Ba2Mn2FeCoP4 (C222)

This crystal was derived from BaMnCoP2 (I-4m2) by replacing 50% of the Co by Fe in an ordered pattern.

Structure relaxed by r2SCAN in our DFT code. Relaxed separately: the hybrid HSE06 (our DFT code) and PBEsol (our DFT code).

Computing times, on virtual CPUs of a shared AMD EPYC server
Method | k-points | One run
r2SCAN (our DFT code) | 6×6×6 | 2 min on 1 CPU
PBEsol (our DFT code) | 6×6×6 | 71 s on 1 CPU
MS0 (VASP) | 6×6×6 | not given
r2SCAN+rVV10 (our DFT code) | 6×6×6 | 85 s on 1 CPU
HSE06 (our DFT code) | 6×6×6 | 1.8 min on 6 CPUs
PBEsol+DMFT (w2dynamics) | 8×6×8 | not given
One run is the wall time to compute the 10-atom cell from scratch, at fixed geometry with those k-points, plus any analysis of its bands, orbitals and charges, which differs between methods. DMFT's k-points and times are for primitive cells, which can have fewer atoms, and one run covers its bands and all the iterations of its loop.

The properties listed below are for a state with no moment on Co, Fe or Mn. The formation energy's elemental references include antiferromagnetic fcc Mn and orthorhombic P. HSE06 tends to make a metal's bands too wide and its moments too large, so a GGA is often nearer to measurement. The density of states is a broadened average over interpolated bands, and can be 20% or more from the value at the Fermi level itself. A review of the runs doubts the volume per atom, density of states and formation energy from r2SCAN (our DFT code), r2SCAN+rVV10 (our DFT code), HSE06 (our DFT code) and MS0 (VASP), as a missing or small moment may come from starting with too little spin, or none.

The crystal is orthorhombic (C222). Its primitive cell in extended XYZ format, in Å:
10
Lattice="-3.8166 3.8166 0 -3.8161 -3.8161 0 1.908 1.908 6.1734" pbc="T T T"
P -3.817 3.805 4.179
P -3.816 0.012 4.179
P -1.92 1.908 1.995
P -5.713 1.908 1.995
Mn -1.908 3.816 3.087
Mn -1.908 0 3.087
Fe -3.816 1.908 3.087
Co 0 1.908 3.087
Ba -0.003 0.003 0
Ba -3.814 -0.002 0

Property | Method and value
Formation energy (eV/atom) | r2SCAN gives −0.765, HSE06 gives −0.292, PBEsol gives −0.901
Volume per atom (Å³) | r2SCAN gives 17.98, HSE06 gives 17.69, PBEsol gives 17.38
Bulk modulus (GPa) | HSE06 gives 90, PBEsol gives 96
Density of states within 0.4 eV of E_F (states/eV per atom) | r2SCAN gives 0.77, HSE06 gives 0.40, PBEsol gives 0.78

It has no band gap in r2SCAN, and the states at the Fermi level are mainly Mn d and Fe d. It has none in HSE06 either. Dynamical mean-field theory (PBEsol+DMFT in w2dynamics; U = 7.3 eV and J = 0.88 eV on Co d; U = 6.6 eV and J = 0.82 eV on Fe d; U = 6 eV and J = 0.76 eV on Mn d; a static U of 2 eV on P p) describes the paramagnet at 600 K. Such results depend on U and J, and some true Mott insulators stay metals. The paramagnet is a Fermi liquid. It has a mass enhancement of 1.6 and no large unscreened d moment.

At 0 K, r2SCAN finds no imaginary vibration at the zone centre. Its r2SCAN energy of mixing from BaMnCoP2 and BaMnFeP2 in the I-4m2 structure is +94 meV/atom.